EuCu2Sb2 (P4/nmm)

The starting structure is Materials Project mp-505769.

Method
VASP relaxed the atoms and the lattice in PBE+U, with PBE PAW potentials (Cu, Sb, Eu), a 520 eV cutoff, Gaussian smearing of 0.1 eV, U = 6 eV on Eu f and 6×6×3 k-points along the computed cell's own vectors. The spins are collinear and spin–orbit coupling is left out, so no moment has an orbital part. An atom's moment is the part within a sphere round it, so the atoms' moments needn't add up to the cell's. In a test, a search of spin orders like the one below ended with antiparallel spins for three in four known antiferromagnets, and with parallel ones for seven in eight ferromagnets.

Computing times, on virtual CPUs of a shared server
Method | k-points | Work | Runs | Total CPU time
PBE+U (VASP) | 6×6×3 | 1 cell of 10 atoms, relaxed | 10 | 21 h
A total includes any relaxation, mostly from another method's geometry, and further runs for band edges, spin states, other properties or references, whose cells and meshes can differ.

The PBE+U formation energy is against the pure elements, each relaxed by the same method, and has no fitted corrections. In a test on known compounds, such values lay typically 0.05 eV per atom from measured enthalpies, and over 0.18 in one case of ten. It doesn't show whether the crystal is stable against other compounds.

Structure
The crystal is tetragonal, P4/nmm (No. 129, origin choice 1), with a = 4.592 Å, c = 10.767 Å. These and the sites are of the conventional cell, and the computed one has 10 atoms.

Element | Site | Position | Spin moment in PBE+U (μB)
Cu | 2a | 0, 0, 0 | −0.02
Cu | 2c | 0, 1/2, 0.3671 | −0.01
Sb | 2b | 0, 0, 1/2 | −0.01
Sb | 2c | 0, 1/2, 0.1288 | −0.03
Eu | 2c | 1/2, 0, 0.2367 | 6.73

Results
Property | Method and value
Net spin moment of the 10-atom cell | PBE+U gives 14.00 μB
Formation energy | PBE+U gives −0.443 eV/atom
Volume | PBE+U gives 22.71 Å³ per atom

In PBE+U the state given has parallel spins, and no gap or one of under 0.1 eV. Its spins started with sizes of 7 μB on Eu. The crystal was first relaxed from a start with parallel spins, and two other patterns of signs were then tried at that geometry. The first state is the one given. The nearest other had antiparallel spins that cancel, and lay within 1 meV per atom of Eu of it, above or below. So small a difference leaves the true order open. The relaxation kept the symmetry of the atoms and their starting spins. Any distortions of under 0.02 Å were then averaged out.

Experiment
The measured lattice constant a is 4.504 Å (quoted by Anand et al., 2015), while PBE+U gives 4.592 Å. The measured lattice constant c is 10.824 Å (quoted by Anand et al., 2015), while PBE+U gives 10.767 Å. The measured ordered moment of Eu is 7.08 μB at 0 K (Ryan et al., 2015; it includes the orbital moment).